Relaxed structures: CdZn3S4

Films of CdZn3S4 with (010) faces were cut to different thicknesses. Each has the bulk's composition, and bare surfaces. Indices refer to the conventional cell of the ordered crystal (Amm2). The in-plane lattice was held at the bulk's, and all atoms relaxed.

The (010) surface of CdZn3S4 (Amm2), 4.7 Å film, relaxed in PBEsol (GPAW):
8
Lattice="9.5905 0 0 0 3.8743 0 0 0 16.5601" pbc="T T F"
S 4.998 1.937 6.389
Zn 9.476 0 6.89
S 1.674 0 8.28
S 7.695 0 8.28
Cd 3.405 1.937 8.28
Zn 6.23 1.937 8.28
Zn 9.476 0 9.67
S 4.998 1.937 10.172

The (010) surface of CdZn3S4 (Amm2), 9.3 Å film, relaxed in PBEsol (GPAW):
16
Lattice="9.5905 0 0 0 3.8743 0 0 0 21.2114" pbc="T T F"
S 5.135 1.937 6.272
Zn 9.393 0 7.195
Cd 3.296 1.937 7.804
Zn 6.339 1.937 8.136
S 1.712 0 8.272
S 7.66 0 8.538
Zn 9.588 0 10.033
S 4.83 1.937 9.992
Zn 4.793 0 11.178
S 0.035 1.937 11.22
S 2.865 0 12.673
S 6.507 0 12.939
Zn 1.544 1.937 13.075
Cd 8.091 1.937 13.407
Zn 4.597 0 14.016
S 0.339 1.937 14.939

The (010) surface of CdZn3S4 (Amm2), 14.0 Å film, relaxed in PBEsol (GPAW):
24
Lattice="9.5905 0 0 0 3.8743 0 0 0 25.8626" pbc="T T F"
S 5.223 1.937 6.366
Zn 9.218 0 7.166
Cd 3.286 1.937 7.789
S 1.644 0 8.075
Zn 6.3 1.937 8.319
S 7.645 0 8.708
Zn 0.134 0 9.958
S 4.686 1.937 10.047
S 0.241 1.937 11.173
Zn 4.74 0 11.284
S 3.041 0 12.931
S 6.441 0 12.931
Zn 1.822 1.937 12.931
Cd 7.957 1.937 12.931
Zn 4.74 0 14.578
S 0.241 1.937 14.69
S 4.686 1.937 15.816
Zn 0.134 0 15.905
S 7.645 0 17.155
Zn 6.3 1.937 17.544
S 1.644 0 17.787
Cd 3.286 1.937 18.074
Zn 9.218 0 18.697
S 5.223 1.937 19.497
